Li3Sc2AlAs3I3 (P31m)

Li3Sc2AlAs3I3 was derived from LiGaAsI (P3m1; itself made from LiCrS2 by substitution) by replacing Ga by Sc, then replacing 33.3% of the Sc by Al in an ordered pattern.

Method
We optimised the atoms and lattice with plane-wave PBE in GPAW, keeping the symmetry.

Computing times, on virtual CPUs of a shared server
Method | k-points | One run
PBE (GPAW) | 4×4×4 | 12 min on 2 CPUs
One run is the wall time to compute the 12-atom cell from scratch, at fixed geometry with those k-points, plus any analysis of its bands, orbitals and charges, which differs between methods.

Spin-orbit coupling is left out of the properties listed below, though the crystal holds I. The formation energy's elemental references include the I2 molecule.

Properties
Band gap (eV): PBE gives 1.13
Formation energy (eV/atom): PBE gives −0.936
Volume per atom (Å³): PBE gives 25.06

In PBE the gap is indirect; the valence edge is mainly As p and Sc d; the conduction edge is mainly Sc d. The machine-learned potential MACE-MPA-0 has no result, as it relaxes the crystal to another structure.

Stability
At 0 K, PBE finds almost no stiffness against one strain. Its PBE energy of mixing from LiScAsI and LiAlAsI in the P3m1 structure is −8 meV/atom.

Structure
data_Li3Sc2AlAs3I3
_symmetry_space_group_name_H-M 'P31m'
_symmetry_Int_Tables_number 157
_cell_length_a 6.954
_cell_length_b 6.954
_cell_length_c 7.182
_cell_angle_alpha 90
_cell_angle_beta 90
_cell_angle_gamma 120
loop_
_atom_site_label
_atom_site_fract_x
_atom_site_fract_y
_atom_site_fract_z
Li1 0 0 0.5326
Li2 0.3333 0.6667 0.4471
Al1 0 0 0.1462
Sc1 0.3333 0.6667 0.0271
As1 0 0.3417 0.2222
I1 0 0.6549 0.7354